Relaxed structures: CaV2O5

In CaV2O5, one Ca atom in 4 was replaced by Fe or Re. All runs used one cell of 32 atoms, in which the atoms and the lattice relaxed.

Fe substituting for Ca in CaV2O5 (Pmmn), 1 in 4, spin-polarized, not the ground state, relaxed in HSE06 (VASP):
32
Lattice="-3.5521 -0.0498 -5.0131 3.5521 -0.0498 -5.0131 0 -11.3489 -0.1169" pbc="T T T"
O 0.109 -5.707 -7.934
O 1.776 -3.738 -7.555
O 0.002 -9.442 -7.459
O -0.03 -2.096 -7.313
O -1.776 -0.076 -7.257
O 1.776 -0.084 -7.225
V 0.052 -7.49 -7.134
V -0.067 -4.042 -7.009
Ca -0.009 -11.378 -5.866
O 0.188 -7.214 -5.545
O -3.286 -4.405 -5.412
O -0.266 -4.405 -5.412
O -1.776 -10.022 -4.788
O 1.776 -9.975 -4.763
O 1.776 -1.443 -4.667
O -1.776 -1.493 -4.593
Ca 1.776 -5.805 -4.361
Fe -1.776 -5.217 -4.093
V -1.776 -9.653 -3.187
V 1.776 -9.625 -3.163
V 1.776 -1.753 -3.057
V -1.776 -1.76 -2.979
O -1.776 -7.74 -2.907
O -0.109 -5.658 -2.921
O 1.776 -7.662 -2.797
O 1.776 -3.739 -2.834
O -0.002 -9.392 -2.446
O 0.03 -2.047 -2.299
V -0.052 -7.441 -2.121
V 0.067 -3.992 -1.996
Ca 0.009 -11.328 -0.853
O -0.188 -7.164 -0.532

Fe substituting for Ca in CaV2O5 (Pmmn), 1 in 4, spin-polarized, not the ground state, relaxed in PBEsol (VASP):
32
Lattice="-3.5498 -0.0568 -4.8898 3.5498 -0.0568 -4.8898 0 -11.2912 -0.1314" pbc="T T T"
O 0.152 -5.715 -7.724
O -0.005 -9.391 -7.327
O 1.775 -3.7 -7.226
O -0.04 -2.104 -7.173
O -1.775 -0.084 -7.113
O 1.775 -0.092 -7.057
V 0.054 -7.452 -6.962
V -0.073 -4.053 -6.841
Ca -0.021 -11.352 -5.731
O 0.214 -7.219 -5.354
O -3.202 -4.395 -5.216
O -0.348 -4.395 -5.216
O -1.775 -9.961 -4.768
O 1.775 -9.917 -4.747
O 1.775 -1.464 -4.652
O -1.775 -1.526 -4.547
Ca 1.775 -5.747 -4.271
Fe -1.775 -5.006 -3.975
V -1.775 -9.617 -3.14
V 1.775 -9.573 -3.129
V 1.775 -1.761 -3.019
V -1.775 -1.757 -2.902
O -1.775 -7.74 -2.789
O -0.152 -5.658 -2.834
O 1.775 -3.742 -2.791
O 1.775 -7.607 -2.698
O 0.005 -9.334 -2.437
O 0.039 -2.047 -2.284
V -0.054 -7.396 -2.072
V 0.073 -3.996 -1.951
Ca 0.021 -11.295 -0.841
O -0.214 -7.163 -0.464

Fe substituting for Ca in CaV2O5 (Pmmn), 1 in 4, spin-polarized, not the ground state, relaxed in r2SCAN (VASP):
32
Lattice="-3.5569 -0.0365 -4.9188 3.5569 -0.0365 -4.9188 0 -11.3534 -0.0846" pbc="T T T"
O 0.124 -5.694 -7.754
O 1.778 -3.722 -7.397
O -0.008 -9.421 -7.299
O -0.029 -2.075 -7.19
O -1.778 -0.06 -7.176
O 1.778 -0.068 -7.135
V 0.034 -7.474 -6.943
V -0.064 -4.012 -6.831
Ca -0.013 -11.379 -5.737
O 0.124 -7.189 -5.33
O -3.308 -4.367 -5.211
O -0.249 -4.367 -5.211
O -1.778 -9.98 -4.74
O 1.778 -9.951 -4.736
O 1.778 -1.475 -4.667
O -1.778 -1.501 -4.595
Ca 1.778 -5.762 -4.264
Fe -1.778 -5.281 -3.987
V -1.778 -9.639 -3.113
V 1.778 -9.612 -3.113
V -1.778 -1.768 -2.96
V 1.778 -1.764 -3.035
O -1.778 -7.741 -2.756
O -0.124 -5.657 -2.835
O 1.778 -3.743 -2.757
O 1.778 -7.648 -2.727
O 0.008 -9.385 -2.38
O 0.029 -2.039 -2.272
V -0.034 -7.438 -2.024
V 0.064 -3.975 -1.912
Ca 0.013 -11.343 -0.819
O -0.124 -7.153 -0.411
